Relaxed structures: LaAlO3

The amount of Ru in LaAlO3 was varied, by putting it in place of one Al atom in cells of 70, 40 and 20 atoms. In each cell the atoms and the lattice relaxed.

Ru substituting for Al in LaAlO3 (R-3c), 7.14% Ru, spin-polarized, relaxed in r2SCAN:
{"group": "R-3", "cell": {"a": 14.28, "c": 13.122}, "sites": [["Al", "3b", 0, 0, 0.5], ["Al", "18f", 0.0473, 0.8098, 0.6671], ["Al", "18f", 0.0481, 0.8074, 0.1682], ["La", "6c", 0, 0, 0.2484], ["La", "18f", 0.0471, 0.8076, 0.9171], ["La", "18f", 0.0473, 0.8105, 0.4167], ["O", "18f", 0.0058, 0.8859, 0.0854], ["O", "18f", 0.0087, 0.4944, 0.7506], ["O", "18f", 0.0165, 0.3876, 0.5819], ["O", "18f", 0.0292, 0.4198, 0.0825], ["O", "18f", 0.0373, 0.914, 0.5835], ["O", "18f", 0.0666, 0.1988, 0.2498], ["O", "18f", 0.0761, 0.23, 0.7485], ["Ru", "3a", 0, 0, 0]]}

Ru substituting for Al in LaAlO3 (R-3c), 7.14% Ru, spin-polarized, relaxed in PBEsol:
{"group": "R-3", "cell": {"a": 14.236, "c": 13.049}, "sites": [["Al", "3b", 0, 0, 0.5], ["Al", "18f", 0.0472, 0.2374, 0.6674], ["Al", "18f", 0.0482, 0.2407, 0.1681], ["La", "6c", 0, 0, 0.2473], ["La", "18f", 0.0469, 0.2396, 0.9173], ["La", "18f", 0.0473, 0.2365, 0.4166], ["O", "18f", 0.0034, 0.1189, 0.0845], ["O", "18f", 0.0099, 0.5161, 0.7505], ["O", "18f", 0.0159, 0.6304, 0.5818], ["O", "18f", 0.0297, 0.6078, 0.0822], ["O", "18f", 0.039, 0.1239, 0.5836], ["O", "18f", 0.0659, 0.8692, 0.2493], ["O", "18f", 0.0766, 0.8449, 0.7487], ["Ru", "3a", 0, 0, 0]]}

Ru substituting for Al in LaAlO3 (R-3c), 12.5% Ru, spin-polarized, relaxed in r2SCAN:
{"group": "R-3", "cell": {"a": 10.84, "c": 13.131}, "sites": [["Al", "3b", 0, 0, 0.5], ["Al", "9d", 0, 0.5, 0.5], ["Al", "9e", 0, 0.5, 0], ["La", "6c", 0, 0, 0.2463], ["La", "18f", 0.006, 0.5039, 0.2509], ["O", "18f", 0.0041, 0.2715, 0.7448], ["O", "18f", 0.0052, 0.232, 0.2453], ["O", "18f", 0.0582, 0.1756, 0.9146], ["O", "18f", 0.071, 0.9044, 0.4168], ["Ru", "3a", 0, 0, 0]]}

Ru substituting for Al in LaAlO3 (R-3c), 12.5% Ru, spin-polarized, relaxed in PBEsol:
{"group": "R-3", "cell": {"a": 10.804, "c": 13.049}, "sites": [["Al", "3b", 0, 0, 0.5], ["Al", "9d", 0, 0.5, 0.5], ["Al", "9e", 0, 0.5, 0], ["La", "6c", 0, 0, 0.2451], ["La", "18f", 0.0067, 0.5045, 0.2512], ["O", "18f", 0.0046, 0.2733, 0.7446], ["O", "18f", 0.0054, 0.2303, 0.2448], ["O", "18f", 0.0554, 0.1752, 0.9153], ["O", "18f", 0.0699, 0.9033, 0.4168], ["Ru", "3a", 0, 0, 0]]}

Ru substituting for Al in LaAlO3 (R-3c), 25% Ru, spin-polarized, relaxed in r2SCAN:
{"group": "R-3", "cell": {"a": 5.424, "c": 26.687}, "sites": [["Al", "3b", 0, 0, 0.5], ["Al", "6c", 0, 0, 0.2473], ["La", "6c", 0, 0, 0.1257], ["La", "6c", 0, 0, 0.3758], ["O", "18f", 0.0001, 0.542, 0.874], ["O", "18f", 0.0101, 0.558, 0.3784], ["Ru", "3a", 0, 0, 0]]}

Ru substituting for Al in LaAlO3 (R-3c), 25% Ru, spin-polarized, relaxed in PBEsol:
{"group": "R-3", "cell": {"a": 5.42, "c": 26.294}, "sites": [["Al", "3b", 0, 0, 0.5], ["Al", "6c", 0, 0, 0.2474], ["La", "6c", 0, 0, 0.1245], ["La", "6c", 0, 0, 0.3747], ["O", "18f", 0, 0.454, 0.1257], ["O", "18f", 0.0125, 0.5602, 0.3772], ["Ru", "3a", 0, 0, 0]]}
